Relaxed structures from a DFT study of interstitial Cl in MgO (Fm-3m)

They can include metastable forms and reference structures, such as a clean host or a free molecule. Learned potentials proposed many of the starting structures, and made any amorphous part.

A periodic cell (ClMg39O39, net moment 1 μB), relaxed in HSE06:
79
Lattice="-6.306 4.204 6.306 -6.306 -6.306 4.204 6.306 4.204 6.306" pbc="T T T"
O -2.021 -2.085 2.043
Mg -1.829 -0.003 2.039
O 0.102 0.023 2.061
Mg 2.088 2.151 4.135
Mg -4.088 -4.252 4.197
O -3.961 -2.29 4.164
Mg -1.996 -2.147 4.162
O -1.973 0.033 4.155
Mg 0.059 0.024 4.185
O 0.045 2.13 4.167
O -4.121 2.153 4.165
Mg -2.008 2.16 4.163
Mg -3.899 0.091 4.385
Mg -6.277 0.033 6.064
Mg -4.161 -2.085 6.209
Mg -6.241 -4.182 6.28
O -4.175 -4.208 6.264
O -6.284 -2.126 6.269
O -2.03 -2.046 6.258
Mg -1.997 0.032 6.318
O 0.051 0.025 6.278
O -4.078 0.067 6.32
O -2.044 2.121 6.264
O 2.125 2.116 6.283
O -6.224 2.19 6.284
Mg -4.144 2.157 6.296
Mg 0.055 2.152 6.303
Mg -6.279 -2.049 8.325
O -4.211 -2.026 8.294
Mg -2.087 -2.036 8.339
O -6.259 0.024 8.341
Mg -4.19 0.043 8.334
Mg -6.242 2.08 8.341
Mg -4.173 4.221 8.349
Cl 2.163 4.226 8.325
O -8.353 -2.084 8.362
Mg -8.316 0.009 8.357
O -2.061 0.02 8.388
Mg 0.035 -0.005 8.372
Mg 2.163 1.903 8.436
O -4.156 2.125 8.376
Mg -2.073 2.096 8.369
O 0.019 2.054 8.374
O -2.138 4.193 8.361
Mg -0.175 4.213 8.672
Mg -4.172 -2.099 10.237
O -6.247 -2.093 10.449
Mg -4.197 2.107 10.44
Mg -12.549 -2.07 10.461
O -10.446 -2.089 10.463
Mg -8.322 -2.092 10.483
O -2.053 -2.066 10.465
O -8.3 -0.041 10.485
Mg -6.252 -0.027 10.495
O -4.163 0.026 10.458
Mg -2.088 -0.005 10.476
O 0.041 -0.039 10.48
Mg 0.019 1.915 10.481
O -6.25 2.114 10.458
O -2.083 2.11 10.475
O 0.727 3.609 10.474
O -4.237 4.217 10.475
Mg -2.314 4.179 10.509
O -0.637 4.868 10.517
O -2.268 6.524 10.469
Mg 0.101 6.536 10.472
Mg -6.276 2.155 12.549
Mg -2.055 6.319 12.51
Mg -8.37 0.039 12.635
O -2.053 0.022 12.571
O -6.234 0.082 12.573
Mg -4.155 0.233 12.569
Mg -2.038 2.146 12.572
O -4.16 2.171 12.564
Mg -4.187 4.232 12.595
O -2.129 4.208 12.608
O -6.245 2.175 14.664
Mg -4.112 2.151 14.694
O -4.154 4.16 14.684

A periodic cell (ClMg39O39, charge -1), relaxed in HSE06:
79
Lattice="-6.306 4.204 6.306 -6.306 -6.306 4.204 6.306 4.204 6.306" pbc="T T T"
O -2.154 -2.134 2.146
Mg -2.096 -0.025 2.085
O 0.027 -0.02 2.086
Cl -3.917 1.817 3.922
Mg -4.147 -4.213 4.21
O -4.213 -2.205 4.184
Mg -2.055 -2.15 4.179
Mg -4.2 -0.306 4.217
O -1.995 -0.095 4.179
Mg 0.06 -0.048 4.161
Mg -1.787 2.089 4.2
O 0.114 2.093 4.166
Mg 2.149 2.077 4.185
O -5.244 3.14 5.219
Mg -6.241 -4.237 6.234
O -2.155 -2.13 6.21
O 0.04 0.047 6.202
O -4.177 -4.176 6.347
O -6.28 -2.136 6.28
Mg -4.19 -2.147 6.311
Mg -6.317 -0.057 6.309
O -4.19 -0.039 6.28
Mg -2.075 -0.017 6.265
O -2.044 2.092 6.277
Mg 0.056 2.082 6.301
O 2.126 2.056 6.269
Mg 2.136 4.142 6.251
Mg -2.019 4.206 6.309
O 0.047 4.162 6.282
Mg -4.217 2.163 6.418
O -6.568 1.818 6.554
O -0.266 -1.851 8.099
Mg -2.134 -2.078 8.338
Mg -0.021 0.016 8.337
O 2.111 4.098 8.303
O -8.355 -2.143 8.381
Mg -6.253 -2.11 8.382
O -4.181 -2.117 8.387
O -6.276 -0.089 8.435
Mg -8.371 -0.029 8.379
Mg -4.199 -0.003 8.361
O -2.15 0.063 8.363
Mg 2.116 2.038 8.365
Mg -6.331 2.06 8.425
O -4.189 2.105 8.411
Mg -2.076 2.111 8.379
O 0.027 2.071 8.386
Mg -4.142 4.23 8.433
Mg 0.048 4.184 8.409
O -1.995 4.182 8.464
O -4.179 -0.03 10.404
Mg -2.049 -0.034 10.431
O -2.099 -2.126 10.471
O -8.315 0.021 10.477
Mg -6.293 -0.038 10.465
O 0.033 -0.03 10.457
Mg -0.012 2.041 10.485
O -6.25 2.063 10.478
Mg -4.166 2.099 10.453
O -2.081 2.064 10.479
O 0.037 4.146 10.506
O -4.164 4.175 10.481
Mg -2.062 4.163 10.513
O -2.113 6.279 10.494
Mg -0.126 6.331 10.526
O -10.197 -1.88 10.763
Mg -4.196 -0.014 12.304
O -1.994 -0.028 12.496
Mg -6.318 2.099 12.542
Mg -8.387 -0.025 12.573
O -6.272 -0.027 12.564
Mg -2.093 2.042 12.591
O -4.193 2.054 12.55
O -2.151 4.095 12.588
Mg -4.196 4.156 12.568
Mg -2.134 6.249 12.637
Mg -0.017 8.381 12.601
Mg -4.222 2.209 14.721
O -4.185 4.193 14.677

A periodic cell (ClMg39O39, charge +3), relaxed in HSE06:
79
Lattice="-6.306 4.204 6.306 -6.306 -6.306 4.204 6.306 4.204 6.306" pbc="T T T"
O -2.132 -2.153 2.119
Mg -2.232 -0.149 2.114
O -0.013 -0.146 2.105
Mg -4.136 -4.277 4.096
O 0.014 2.098 4.104
Mg -2.018 -2.141 4.188
Mg 0.037 -0.077 4.217
O -2.092 -0.01 4.203
Mg -4.219 0.058 4.187
O -4.213 2.111 4.209
Mg -2.167 2.121 4.22
O -4.192 -2.124 4.304
Mg 2.181 2.044 4.311
Mg -6.768 -4.657 6.289
O -4.009 -4.384 6.307
Cl -5.226 -3.19 6.305
O -1.938 -2.092 6.305
O -6.454 -1.965 6.304
Mg -3.732 -1.653 6.32
O 0.052 0.033 6.286
Mg -6.315 0.092 6.298
O -4.171 0.136 6.301
Mg -1.951 0.129 6.292
O -6.309 2.101 6.303
Mg -4.189 2.136 6.304
O -2.051 2.132 6.288
Mg 0.032 2.121 6.331
O 2.107 2.112 6.306
Mg -6.288 4.133 6.288
O -4.193 4.2 6.32
Mg -2.085 4.2 6.324
O 0.025 4.19 6.303
Mg 2.105 4.203 6.329
O 4.201 4.196 6.324
O -4.177 -2.105 8.334
O -8.404 -2.111 8.398
Mg -2.017 -2.114 8.441
Mg -8.4 -0.019 8.386
O -6.295 -0.017 8.393
O -2.08 -0.013 8.388
Mg 0.016 -0.02 8.384
Mg -4.203 0.053 8.425
Mg -6.303 2.05 8.407
O -4.182 2.081 8.41
Mg -2.089 2.1 8.403
O 0.016 2.07 8.412
Mg 2.09 2.061 8.383
Mg -4.173 4.082 8.416
O 2.07 4.148 8.427
O -2.073 4.182 8.413
Mg 0.005 4.188 8.408
Mg -6.349 -2.056 8.499
Mg -0.053 2.134 10.417
O -8.391 -0.014 10.517
Mg -6.283 -0.008 10.513
O -4.21 -0.03 10.488
Mg -2.168 -0.009 10.473
O -6.276 2.072 10.504
Mg -4.201 2.084 10.508
O -2.1 2.076 10.513
O -4.193 4.2 10.498
Mg -2.089 4.193 10.509
O 0.013 4.187 10.522
O -2.082 6.31 10.507
Mg 0.019 6.303 10.511
O -0.003 -0.022 10.58
Mg -8.27 -0.027 12.619
O -6.273 -0.022 12.615
Mg -4.249 -0.014 12.609
O -2.254 -0.031 12.611
Mg -6.241 2.095 12.613
O -4.212 2.103 12.606
Mg -2.205 2.107 12.604
Mg -4.187 4.195 12.612
O -2.106 4.202 12.604
Mg -2.091 6.287 12.618
O -6.28 2.111 14.733
Mg -4.206 2.086 14.706
O -4.207 4.194 14.711

A periodic cell (ClMg39O39, charge +3), relaxed in DD-RSH-CAM:
79
Lattice="-6.306 4.204 6.306 -6.306 -6.306 4.204 6.306 4.204 6.306" pbc="T T T"
Mg -2.213 -0.139 2.127
O -0.014 -0.12 2.111
O -2.169 -2.153 2.161
O 0.026 2.117 4.067
Mg -1.912 -2.145 4.22
O -2.133 -0.059 4.209
Mg 0.058 -0.04 4.201
Mg -4.22 0.157 4.214
O -4.2 2.127 4.194
Mg -2.126 2.14 4.198
Mg 2.157 2.073 4.261
O -4.544 -2.455 4.735
Cl -5.129 -3.05 6.101
O -3.986 -4.336 6.193
O -6.427 -1.919 6.184
Mg -6.682 -4.59 6.264
O -1.95 -2.1 6.284
O 0.049 0.031 6.28
Mg -6.312 0.092 6.284
O -4.183 0.115 6.278
Mg -1.937 0.132 6.254
O -6.315 2.098 6.302
Mg -4.189 2.127 6.302
O -2.046 2.12 6.274
Mg 0.026 2.116 6.284
O 2.103 2.091 6.266
Mg -6.296 4.137 6.298
O -4.181 4.151 6.297
Mg -2.057 4.183 6.31
O 0.028 4.185 6.303
Mg 2.115 4.205 6.311
O 4.201 4.161 6.354
Mg -3.66 -1.592 6.726
Mg 2.079 2.049 8.224
O -2.122 -0.041 8.348
O -8.392 -2.099 8.387
Mg -8.385 -0.013 8.393
O -6.282 -0.004 8.397
Mg 0.003 -0.032 8.414
Mg -6.292 2.069 8.4
O -4.188 2.097 8.403
Mg -2.114 2.093 8.371
O 0.024 2.064 8.413
Mg -4.164 4.104 8.407
O -2.069 4.179 8.398
Mg 0.017 4.188 8.403
Mg -6.324 -2.066 8.477
O -4.153 -2.071 8.49
Mg -1.976 -2.146 8.534
Mg -4.226 0.104 8.516
O 2.08 4.099 8.464
Mg -10.436 -0.209 10.395
Mg -0.203 2.142 10.385
O -0.086 -0.085 10.516
O -8.385 -0.001 10.492
Mg -6.276 -0.019 10.517
O -4.206 -0.012 10.528
Mg -2.158 -0.033 10.482
O -6.249 2.085 10.504
Mg -4.197 2.107 10.518
O -2.15 2.084 10.485
O -4.188 4.216 10.482
Mg -2.108 4.221 10.494
O 0.024 4.194 10.489
O -2.08 6.312 10.496
Mg 0.013 6.306 10.494
Mg -8.279 -0.023 12.598
O -6.268 -0.02 12.606
Mg -4.227 0.002 12.6
O -2.212 -0.036 12.617
Mg -6.241 2.103 12.625
O -4.205 2.114 12.611
Mg -2.193 2.12 12.6
Mg -4.193 4.188 12.591
O -2.11 4.211 12.601
Mg -2.09 6.277 12.602
O -6.276 2.09 14.724
Mg -4.201 2.072 14.689
O -4.205 4.212 14.73

A periodic cell (ClMg39O39, charge +2, net moment 1 μB), relaxed in DD-RSH-CAM:
79
Lattice="-6.306 4.204 6.306 -6.306 -6.306 4.204 6.306 4.204 6.306" pbc="T T T"
O -2.041 -2.087 2.061
Mg -1.845 0.014 2.051
O 0.092 0.014 2.054
Mg 2.131 2.119 4.147
Mg -4.131 -4.218 4.197
O -4.115 -2.119 4.18
Mg -2.029 -2.107 4.163
O -1.991 0.025 4.174
Mg 0.065 0.025 4.188
O -4.164 2.11 4.175
Mg -2.028 2.141 4.157
O 0.053 2.12 4.165
Mg -3.907 0.033 4.451
O -6.246 2.1 6.245
Mg -6.237 -4.182 6.292
O -4.163 -4.186 6.268
O -6.247 -2.092 6.292
Mg -4.147 -2.108 6.287
O -2.05 -2.064 6.267
Mg -1.994 0.029 6.339
O 0.055 0.029 6.286
Mg -4.151 2.148 6.295
O -2.051 2.122 6.267
Mg 0.051 2.103 6.252
O 2.148 2.116 6.273
O -4.106 0.032 6.366
Mg -6.24 0.03 6.468
Mg -0.238 4.219 8.135
O -8.366 -2.079 8.349
O -4.157 -2.083 8.333
Mg -4.181 4.227 8.342
O -2.153 4.223 8.32
Mg -6.275 -2.103 8.365
Mg -2.058 -2.07 8.352
Mg -8.344 0.008 8.385
O -6.251 0.021 8.411
Mg -4.129 0.038 8.394
O -2.042 0.02 8.401
Mg 0.033 -0.007 8.366
Mg 2.166 1.908 8.379
Mg -6.239 2.12 8.389
O -4.161 2.123 8.377
Mg -2.082 2.102 8.375
O 0.032 2.136 8.39
Cl 2.091 4.227 8.43
O -0.29 4.642 10.148
Mg -4.145 -2.096 10.269
O -10.477 -2.088 10.448
Mg -8.422 -2.089 10.407
O -6.268 -2.091 10.42
Mg -4.173 2.13 10.446
Mg -12.548 -2.074 10.463
O -2.054 -2.093 10.475
O -8.358 0.005 10.466
Mg -6.257 0.039 10.46
O -4.149 0.021 10.479
Mg -2.071 -0.006 10.486
O 0.052 -0.029 10.478
Mg 0.04 1.906 10.464
O -6.252 2.131 10.467
O -2.036 2.152 10.469
O -4.2 4.226 10.473
Mg -2.26 4.231 10.459
O -2.087 6.352 10.46
Mg 0.06 6.538 10.467
O 0.415 3.801 10.776
O -6.274 0.054 12.537
Mg -6.283 2.159 12.54
O -2.018 4.231 12.546
O -2.048 0.023 12.571
Mg -8.39 0.057 12.565
Mg -4.152 0.244 12.565
O -4.152 2.178 12.563
Mg -2.019 2.151 12.56
Mg -4.167 4.221 12.572
Mg -2.05 6.322 12.564
O -6.257 2.164 14.664
Mg -4.139 2.151 14.678
O -4.149 4.183 14.679

A periodic cell (ClMg39O39, charge +1), relaxed in DD-RSH-CAM:
79
Lattice="-6.306 4.204 6.306 -6.306 -6.306 4.204 6.306 4.204 6.306" pbc="T T T"
O -2.04 -2.086 2.055
Mg -1.848 0.016 2.054
O 0.093 0.02 2.055
Mg 2.135 2.12 4.149
Mg -4.131 -4.218 4.196
O -4.076 -2.172 4.179
Mg -2.033 -2.108 4.16
O -2.009 0.022 4.171
Mg 0.065 0.024 4.188
O -4.16 2.125 4.171
Mg -2.042 2.13 4.16
O 0.051 2.105 4.178
Mg -3.97 0.014 4.443
Mg -6.236 -4.179 6.289
O -4.16 -4.193 6.27
O -6.25 -2.146 6.338
Mg -4.15 -2.111 6.287
O -2.049 -2.06 6.264
Mg -2.003 0.029 6.329
O 0.056 0.023 6.284
O -6.252 2.112 6.256
Mg -4.155 2.138 6.288
O -2.049 2.122 6.266
Mg 0.052 2.107 6.265
O 2.146 2.116 6.279
Mg -6.253 0.012 6.411
O -4.069 0.025 6.381
Mg -0.229 4.234 8.189
O -4.163 -2.074 8.341
Mg -4.173 4.227 8.345
O -2.167 4.229 8.282
O -8.367 -2.085 8.357
Mg -6.274 -2.107 8.368
Mg -2.056 -2.071 8.352
Mg -8.343 0.003 8.376
O -6.252 0.02 8.395
Mg -4.131 0.038 8.386
O -2.036 0.019 8.402
Mg 0.033 0 8.378
Mg 2.163 1.903 8.391
Mg -6.24 2.116 8.373
O -4.159 2.124 8.376
Mg -2.073 2.111 8.378
O 0.038 2.119 8.38
Cl 2.098 4.226 8.424
O -0.352 4.611 10.067
Mg -4.146 -2.091 10.275
O -10.482 -2.089 10.447
Mg -8.415 -2.089 10.416
O -6.264 -2.089 10.433
Mg -4.16 2.14 10.446
Mg 0.035 6.459 10.447
O -2.053 -2.08 10.48
O -8.35 0 10.453
Mg -6.257 0.043 10.458
O -4.147 0.026 10.47
Mg -2.057 0.014 10.486
O 0.055 -0.009 10.478
Mg 0.071 1.989 10.482
O -6.25 2.146 10.45
O -2.043 2.142 10.473
O -4.181 4.229 10.474
Mg -2.198 4.247 10.476
O -2.131 6.399 10.464
O 0.457 3.839 10.869
O -6.27 0.112 12.495
Mg -6.283 2.155 12.541
O -2.053 0.018 12.574
Mg -8.384 0.06 12.565
Mg -4.168 0.244 12.564
Mg -2.014 2.143 12.563
O -4.148 2.179 12.562
Mg -4.159 4.219 12.57
O -2.038 4.231 12.568
Mg -2.052 6.33 12.56
O -6.259 2.146 14.665
Mg -4.15 2.136 14.681
O -4.152 4.173 14.674
Mg -6.244 2.123 16.758

A periodic cell (ClMg39O39, net moment 1 μB), relaxed in DD-RSH-CAM:
79
Lattice="-6.306 4.204 6.306 -6.306 -6.306 4.204 6.306 4.204 6.306" pbc="T T T"
O -2.019 -2.092 2.043
Mg -1.832 -0.004 2.04
O 0.095 0.023 2.06
Mg 2.088 2.145 4.135
Mg -4.083 -4.252 4.202
O -3.958 -2.298 4.166
Mg -1.997 -2.146 4.162
O -1.975 0.037 4.159
Mg 0.059 0.024 4.188
O 0.046 2.127 4.161
O -4.12 2.161 4.168
Mg -2.006 2.162 4.165
Mg -3.901 0.094 4.391
Mg -6.28 0.032 6.055
Mg -4.159 -2.09 6.211
Mg -6.242 -4.18 6.278
O -4.176 -4.209 6.267
O -6.282 -2.129 6.27
O -2.031 -2.044 6.26
Mg -1.994 0.036 6.318
O 0.052 0.022 6.28
O -4.074 0.066 6.318
O -2.038 2.127 6.271
O 2.123 2.111 6.279
O -6.224 2.188 6.281
Mg -4.14 2.16 6.293
Mg 0.06 2.155 6.305
Mg -6.279 -2.05 8.323
O -4.211 -2.029 8.297
Mg -2.087 -2.039 8.339
O -6.256 0.023 8.335
Mg -4.19 0.04 8.33
Mg -6.246 2.076 8.338
Cl 2.159 4.226 8.325
O -8.352 -2.083 8.357
Mg -8.306 0.006 8.351
O -2.061 0.016 8.385
Mg 0.034 -0.003 8.374
Mg 2.166 1.899 8.438
O -4.161 2.122 8.369
Mg -2.076 2.093 8.374
O 0.015 2.052 8.378
Mg -4.175 4.22 8.35
O -2.135 4.194 8.364
Mg -0.181 4.215 8.687
Mg -4.178 -2.098 10.236
O -6.248 -2.091 10.438
Mg -4.198 2.104 10.435
Mg -12.546 -2.073 10.459
O -10.442 -2.085 10.465
Mg -8.316 -2.087 10.482
O -2.05 -2.063 10.463
O -8.299 -0.039 10.483
Mg -6.253 -0.028 10.495
O -4.165 0.029 10.456
Mg -2.091 -0.006 10.477
O 0.041 -0.042 10.48
Mg 0.023 1.913 10.482
O -6.25 2.117 10.459
O -2.084 2.109 10.475
O 0.726 3.608 10.481
O -4.235 4.21 10.474
Mg -2.314 4.179 10.512
O -0.637 4.869 10.516
O -2.275 6.528 10.469
Mg 0.1 6.538 10.472
Mg -6.278 2.154 12.55
Mg -2.062 6.325 12.51
Mg -8.374 0.044 12.637
O -2.052 0.024 12.572
O -6.239 0.088 12.574
Mg -4.158 0.238 12.571
Mg -2.037 2.144 12.568
O -4.161 2.169 12.563
Mg -4.185 4.228 12.592
O -2.128 4.208 12.605
O -6.243 2.179 14.666
Mg -4.11 2.156 14.696
O -4.15 4.165 14.683

A periodic cell (ClMg39O39, charge -1), relaxed in DD-RSH-CAM:
79
Lattice="-6.306 4.204 6.306 -6.306 -6.306 4.204 6.306 4.204 6.306" pbc="T T T"
O -2.157 -2.136 2.146
Mg -2.097 -0.022 2.091
O 0.028 -0.02 2.087
Cl -3.918 1.818 3.923
Mg -4.142 -4.217 4.214
O -4.215 -2.211 4.185
Mg -2.052 -2.152 4.178
Mg -4.211 -0.32 4.224
O -1.992 -0.098 4.183
Mg 0.058 -0.05 4.162
Mg -1.779 2.099 4.207
O 0.113 2.096 4.169
Mg 2.151 2.076 4.183
O -5.253 3.153 5.231
Mg -6.248 -4.238 6.236
O -2.156 -2.133 6.207
O 0.044 0.051 6.2
O -4.18 -4.177 6.349
Mg -4.189 -2.153 6.315
O -6.279 -2.138 6.282
Mg -6.315 -0.058 6.31
O -4.189 -0.047 6.28
Mg -2.077 -0.016 6.266
O -2.037 2.091 6.278
Mg 0.061 2.082 6.304
O 2.131 2.053 6.266
Mg 2.136 4.138 6.253
Mg -2.02 4.206 6.311
O 0.046 4.163 6.281
Mg 6.278 4.186 6.303
Mg -4.221 2.173 6.423
O -6.571 1.813 6.556
O -0.271 -1.849 8.089
Mg -2.132 -2.075 8.337
Mg -0.024 0.013 8.336
O 2.111 4.097 8.298
O -8.351 -2.14 8.38
Mg -6.249 -2.106 8.384
O -4.177 -2.12 8.39
O -6.273 -0.092 8.436
Mg -8.37 -0.031 8.378
Mg -4.193 -0.006 8.359
O -2.149 0.061 8.367
Mg 2.116 2.04 8.364
Mg -6.336 2.057 8.422
O -4.189 2.103 8.407
Mg -2.074 2.104 8.378
O 0.028 2.065 8.385
Mg -4.138 4.232 8.43
Mg 0.048 4.182 8.41
O -1.991 4.177 8.464
O -4.178 -0.029 10.402
Mg -2.045 -0.032 10.435
Mg -4.167 2.103 10.448
O -2.101 -2.125 10.474
O -8.31 0.022 10.477
Mg -6.294 -0.036 10.46
O 0.034 -0.027 10.46
Mg -0.013 2.038 10.486
O -6.25 2.066 10.473
O -2.08 2.064 10.476
O 0.034 4.141 10.506
O -4.165 4.175 10.474
Mg -2.061 4.16 10.508
O -2.106 6.277 10.491
Mg -0.127 6.341 10.534
O -10.19 -1.878 10.767
Mg -4.208 -0.003 12.292
O -1.997 -0.021 12.494
Mg -6.318 2.102 12.538
O -4.194 2.058 12.545
Mg -8.387 -0.028 12.571
O -6.277 -0.027 12.559
Mg -2.094 2.048 12.59
O -2.15 4.095 12.585
Mg -4.191 4.154 12.563
Mg -2.132 6.247 12.639
Mg -4.23 2.215 14.727
O -4.184 4.192 14.675

A periodic cell (ClMg39O39, net moment 1 μB), relaxed in HSE06:
79
Lattice="-6.306 4.204 6.306 -6.306 -6.306 4.204 6.306 4.204 6.306" pbc="T T T"
O -2.057 -2.121 2.084
Mg -2.088 -0.03 2.108
O 0.042 -0.03 2.15
O -4.208 -2.215 4.134
Mg -2.083 -2.171 4.139
Mg -4.162 -4.3 4.188
Mg -4.173 -0.266 4.201
O -2.05 -0.047 4.169
Mg 0.065 -0.049 4.18
Cl -4.147 2.019 4.178
Mg -1.844 2.04 4.207
Mg 2.129 2.045 4.188
O 0.093 2.062 4.182
O -2.264 -2.144 6.093
O 0.082 -0.023 6.225
Mg -6.244 -4.231 6.284
O -4.176 -4.244 6.309
Mg -4.218 -2.168 6.265
O -6.26 -2.142 6.28
Mg -2.055 -0.1 6.291
Mg -6.247 -0.005 6.254
O -4.178 -0.026 6.294
O -2.026 2.042 6.293
Mg 0.058 2.035 6.328
O -6.289 2.065 6.35
O 2.144 2.066 6.285
Mg 2.111 4.134 6.305
Mg -1.996 4.159 6.344
O 0.056 4.152 6.291
O 4.222 4.171 6.303
Mg -4.146 2.126 6.493
Mg -6.287 4.174 6.497
O -3.966 4.162 6.491
O -0.644 -2.097 7.735
O -8.275 -2.149 8.373
Mg -6.248 -2.119 8.383
O -4.243 -2.137 8.401
Mg -2.319 -2.103 8.438
Mg 0.03 -0.249 8.379
Mg -8.302 0.011 8.372
O -6.253 -0.027 8.383
Mg -4.184 -0.019 8.38
O -2.125 -0.005 8.402
Mg -2.005 2.047 8.4
O 0.051 2.027 8.384
Mg 2.121 2.031 8.368
Mg -6.269 2.068 8.405
O -4.15 2.074 8.443
O -1.996 4.175 8.442
Mg 0.055 4.186 8.432
O 2.143 4.153 8.385
Mg -4.089 4.2 8.457
O -4.16 -0.049 10.44
O -6.243 2.054 10.427
Mg -6.275 -0.062 10.459
O -8.339 -0.049 10.454
Mg -2.037 -0.041 10.468
O 0.025 -0.034 10.536
Mg 0.028 2.023 10.459
Mg -4.111 2.08 10.457
O -2.047 2.055 10.49
O 0.061 4.146 10.498
O -4.138 4.157 10.498
Mg -2.013 4.176 10.496
O -2.14 6.258 10.52
Mg -0.175 6.573 10.498
Mg -4.159 -0.043 12.383
Mg -6.202 2.063 12.376
O -6.239 -0.042 12.531
Mg -8.371 0.019 12.573
O -2.055 -0.037 12.592
O -4.118 2.062 12.555
Mg -2.008 2.065 12.553
Mg -4.141 4.189 12.561
O -2.04 4.169 12.588
Mg -2.075 6.273 12.618
Mg -3.896 2.281 14.619
O -4.077 4.221 14.652
O -5.572 2.064 15.314

A periodic cell (ClMg39O39, net moment 1 μB), relaxed in DD-RSH-CAM:
79
Lattice="-6.306 4.204 6.306 -6.306 -6.306 4.204 6.306 4.204 6.306" pbc="T T T"
O -2.061 -2.122 2.082
Mg -2.09 -0.033 2.111
O 0.041 -0.03 2.138
O -4.213 -2.217 4.124
Mg -2.09 -2.17 4.138
Mg -4.159 -4.3 4.189
Mg -4.18 -0.282 4.197
O -2.056 -0.044 4.169
Mg 0.062 -0.048 4.168
Cl -4.147 2.019 4.182
Mg -1.824 2.039 4.204
Mg 2.133 2.044 4.187
O 0.101 2.061 4.178
O -2.268 -2.143 6.086
O 0.081 -0.025 6.213
Mg -6.242 -4.23 6.283
O -4.173 -4.247 6.309
Mg -4.216 -2.173 6.257
O -6.257 -2.143 6.281
Mg -2.062 -0.102 6.287
Mg -6.25 -0.001 6.253
O -4.185 -0.027 6.293
O -2.02 2.042 6.29
Mg 0.063 2.031 6.327
O 2.149 2.07 6.282
Mg 2.104 4.134 6.301
O 0.052 4.153 6.292
O 4.22 4.168 6.303
O -6.286 2.07 6.36
Mg -1.999 4.161 6.355
Mg -4.138 2.131 6.517
Mg -6.282 4.172 6.492
O -3.963 4.164 6.5
O -0.638 -2.097 7.74
O -8.282 -2.148 8.373
Mg -6.247 -2.12 8.384
O -4.235 -2.137 8.397
Mg -2.314 -2.1 8.435
Mg 0.026 -0.249 8.372
Mg -8.302 0.014 8.377
O -6.257 -0.029 8.385
Mg -4.188 -0.017 8.384
O -2.13 -0.011 8.404
Mg -2.006 2.042 8.4
O 0.045 2.034 8.381
Mg 2.114 2.021 8.363
Mg -6.273 2.067 8.417
Mg 0.054 4.194 8.434
O 2.141 4.151 8.379
O -4.152 2.07 8.453
Mg -4.082 4.198 8.459
O -1.991 4.176 8.452
O -4.16 -0.047 10.441
O -6.244 2.057 10.44
Mg -6.276 -0.062 10.458
O -8.337 -0.047 10.459
Mg -2.037 -0.042 10.469
O 0.024 -0.041 10.537
Mg 0.028 2.012 10.456
Mg -4.11 2.084 10.457
O -2.045 2.055 10.49
O 0.06 4.127 10.499
O -4.139 4.158 10.496
Mg -2.011 4.18 10.502
O -2.137 6.263 10.521
Mg -0.186 6.589 10.504
Mg -4.157 -0.04 12.372
Mg -6.202 2.068 12.382
O -6.236 -0.033 12.528
Mg -8.371 0.025 12.572
O -2.055 -0.042 12.588
O -4.116 2.068 12.556
Mg -2.002 2.059 12.552
Mg -4.142 4.197 12.555
O -2.041 4.164 12.592
Mg -2.072 6.268 12.619
Mg -3.9 2.29 14.62
O -4.072 4.216 14.647
O -5.577 2.075 15.311
